Relaxed structures: Pt

In pure Pt, every Pt atom was replaced by Pd, Ir or Au. Each began in the structure of Pt, and the atoms and the lattice relaxed within its symmetry.

Pd (Fm-3m), relaxed in vdW-DF2 (SIESTA):
{"group": "Fm-3m", "cell": {"a": 4.101}, "sites": [["Pd", "4a", 0, 0, 0]]}

Au (Fm-3m), relaxed in vdW-DF2 (SIESTA):
{"group": "Fm-3m", "cell": {"a": 4.299}, "sites": [["Au", "4a", 0, 0, 0]]}
